Relaxed structures: In5P2As2Sb

In In5P2As2Sb, every In atom was replaced by Al or Ga. Each began in the structure of In5P2As2Sb, and the atoms and the lattice relaxed within its symmetry.

In5P2As2Sb (R3m), relaxed in SCAN+rVV10 (VASP):
{"group": "R3m", "cell": {"a": 4.292, "c": 52.829}, "sites": [["As", "3a", 0, 0, 0.5992], ["As", "3a", 0, 0, 0.8031], ["In", "3a", 0, 0, 0.0454], ["In", "3a", 0, 0, 0.2491], ["In", "3a", 0, 0, 0.453], ["In", "3a", 0, 0, 0.6491], ["In", "3a", 0, 0, 0.8529], ["P", "3a", 0, 0, 0.2008], ["P", "3a", 0, 0, 0.9973], ["Sb", "3a", 0, 0, 0.4001]]}

In5P2As2Sb (R3m), relaxed in r2SCAN+SOC (our DFT code):
{"group": "R3m", "cell": {"a": 4.321, "c": 53.111}, "sites": [["As", "3a", 0, 0, 0.5992], ["As", "3a", 0, 0, 0.8031], ["In", "3a", 0, 0, 0.045], ["In", "3a", 0, 0, 0.2493], ["In", "3a", 0, 0, 0.4532], ["In", "3a", 0, 0, 0.649], ["In", "3a", 0, 0, 0.853], ["P", "3a", 0, 0, 0.201], ["P", "3a", 0, 0, 0.997], ["Sb", "3a", 0, 0, 0.4]]}

In5P2As2Sb (R3m), relaxed in HISS (our DFT code):
{"group": "R3m", "cell": {"a": 4.287, "c": 52.66}, "sites": [["As", "3a", 0, 0, 0.5993], ["As", "3a", 0, 0, 0.803], ["In", "3a", 0, 0, 0.0454], ["In", "3a", 0, 0, 0.2493], ["In", "3a", 0, 0, 0.4529], ["In", "3a", 0, 0, 0.6492], ["In", "3a", 0, 0, 0.8529], ["P", "3a", 0, 0, 0.201], ["P", "3a", 0, 0, 0.9972], ["Sb", "3a", 0, 0, 0.3999]]}

Al5P2As2Sb (R3m), relaxed in r2SCAN+SOC (our DFT code):
{"group": "R3m", "cell": {"a": 4.024, "c": 49.44}, "sites": [["Al", "3a", 0, 0, 0.1468], ["Al", "3a", 0, 0, 0.3511], ["Al", "3a", 0, 0, 0.5464], ["Al", "3a", 0, 0, 0.7508], ["Al", "3a", 0, 0, 0.9553], ["As", "3a", 0, 0, 0.1966], ["As", "3a", 0, 0, 0.4009], ["P", "3a", 0, 0, 0.0032], ["P", "3a", 0, 0, 0.7988], ["Sb", "3a", 0, 0, 0.6]]}

Al5P2As2Sb (R3m), relaxed in HISS (our DFT code):
{"group": "R3m", "cell": {"a": 4.008, "c": 49.268}, "sites": [["Al", "3a", 0, 0, 0.0447], ["Al", "3a", 0, 0, 0.2492], ["Al", "3a", 0, 0, 0.4535], ["Al", "3a", 0, 0, 0.6489], ["Al", "3a", 0, 0, 0.8532], ["As", "3a", 0, 0, 0.5991], ["As", "3a", 0, 0, 0.8034], ["P", "3a", 0, 0, 0.2012], ["P", "3a", 0, 0, 0.9968], ["Sb", "3a", 0, 0, 0.4]]}

Ga5P2As2Sb (R3m), relaxed in SCAN+rVV10 (VASP):
{"group": "R3m", "cell": {"a": 4.0, "c": 49.041}, "sites": [["As", "3a", 0, 0, 0.1971], ["As", "3a", 0, 0, 0.4006], ["Ga", "3a", 0, 0, 0.147], ["Ga", "3a", 0, 0, 0.3506], ["Ga", "3a", 0, 0, 0.5471], ["Ga", "3a", 0, 0, 0.7507], ["Ga", "3a", 0, 0, 0.955], ["P", "3a", 0, 0, 0.0027], ["P", "3a", 0, 0, 0.7989], ["Sb", "3a", 0, 0, 0.6005]]}

Ga5P2As2Sb (R3m), relaxed in r2SCAN+SOC (our DFT code):
{"group": "R3m", "cell": {"a": 4.011, "c": 49.233}, "sites": [["As", "3a", 0, 0, 0.1968], ["As", "3a", 0, 0, 0.4008], ["Ga", "3a", 0, 0, 0.1469], ["Ga", "3a", 0, 0, 0.3509], ["Ga", "3a", 0, 0, 0.5468], ["Ga", "3a", 0, 0, 0.7507], ["Ga", "3a", 0, 0, 0.9551], ["P", "3a", 0, 0, 0.0028], ["P", "3a", 0, 0, 0.7988], ["Sb", "3a", 0, 0, 0.6004]]}

Ga5P2As2Sb (R3m), relaxed in HISS (our DFT code):
{"group": "R3m", "cell": {"a": 3.99, "c": 49.022}, "sites": [["As", "3a", 0, 0, 0.5992], ["As", "3a", 0, 0, 0.8031], ["Ga", "3a", 0, 0, 0.045], ["Ga", "3a", 0, 0, 0.2493], ["Ga", "3a", 0, 0, 0.4531], ["Ga", "3a", 0, 0, 0.6491], ["Ga", "3a", 0, 0, 0.853], ["P", "3a", 0, 0, 0.2012], ["P", "3a", 0, 0, 0.9973], ["Sb", "3a", 0, 0, 0.3996]]}

Ga5P2As2Sb (R3m), held on the lattice of In5P2As2Sb, relaxed in r2SCAN+SOC (our DFT code):
{"group": "R3m", "cell": {"a": 4.32, "c": 53.111}, "sites": [["As", "3a", 0, 0, 0.5992], ["As", "3a", 0, 0, 0.8033], ["Ga", "3a", 0, 0, 0.0448], ["Ga", "3a", 0, 0, 0.2493], ["Ga", "3a", 0, 0, 0.4534], ["Ga", "3a", 0, 0, 0.6489], ["Ga", "3a", 0, 0, 0.8533], ["P", "3a", 0, 0, 0.2018], ["P", "3a", 0, 0, 0.9976], ["Sb", "3a", 0, 0, 0.3984]]}

Ga5P2As2Sb (R3m), held on the lattice of In5P2As2Sb, relaxed in HISS (our DFT code):
{"group": "R3m", "cell": {"a": 4.288, "c": 52.658}, "sites": [["As", "3a", 0, 0, 0.197], ["As", "3a", 0, 0, 0.4007], ["Ga", "3a", 0, 0, 0.1471], ["Ga", "3a", 0, 0, 0.3508], ["Ga", "3a", 0, 0, 0.5471], ["Ga", "3a", 0, 0, 0.7507], ["Ga", "3a", 0, 0, 0.9546], ["P", "3a", 0, 0, 0.0021], ["P", "3a", 0, 0, 0.7983], ["Sb", "3a", 0, 0, 0.6015]]}
